Mn2SiO4 (Fd-3m)

Mn2SiO4 was built from Ni2SiO4 (Fd-3m) by replacing Ni by Co, then replacing Co by Mn.

We optimised the atoms and lattice with plane-wave PBEsol in GPAW, keeping the symmetry. We then ran rSCAN (VASP) on the result. For comparison we relaxed it with the machine-learned potential SevenNet-l3i5.

Computing times, on virtual CPUs of a shared server
Method | k-points | One run
PBEsol (GPAW) | 7×7×7 | 2.4 min on 8 CPUs
rSCAN (VASP) | 7×7×7 | not given
SevenNet-l3i5 | n/a | 1 s on 1 CPU
One run is the wall time to compute the 14-atom cell from scratch, at fixed geometry with those k-points, plus any analysis of its bands, orbitals and charges, which differs between methods.

The formation energy's elemental references include antiferromagnetic fcc Mn. Bulk Mn2SiO4 was computed with parallel spins. At its relaxed geometry under PBEsol, one antiparallel start ends about 150 meV per magnetic atom lower, so the moment, gap and stability given are not the ground state's.

The crystal is cubic (Fd-3m). Its primitive cell in extended XYZ format, in Å:
14
Lattice="0 4.1891 4.1891 4.1891 0 4.1891 4.1891 4.1891 0" pbc="T T T"
O 5.316 3.062 5.316
O 5.157 5.157 7.41
O 7.41 7.41 7.41
O 7.41 5.157 5.157
O 3.062 3.062 3.062
O 3.062 5.316 5.316
O 5.157 7.41 5.157
O 5.316 5.316 3.062
Si 0 0 0
Si 2.095 2.095 2.095
Mn 3.142 5.236 3.142
Mn 3.142 3.142 5.236
Mn 5.236 3.142 3.142
Mn 5.236 5.236 5.236

At 0 K, SevenNet-l3i5 finds no imaginary vibration at the zone centre.

Band gap (eV): PBEsol gives 0.00, rSCAN gives 0.48
Formation energy (eV/atom): PBEsol gives −1.795
Spin moment per atom (μB): PBEsol gives 1.40, rSCAN gives 1.43
Volume per atom (Å³): PBEsol gives 10.50, SevenNet-l3i5 gives 11.05

It has no band gap in PBEsol, and the states at the Fermi level are mainly Mn d.

A sample of this composition has been made, with a cell that fits Pnma (Lin et al., 2011).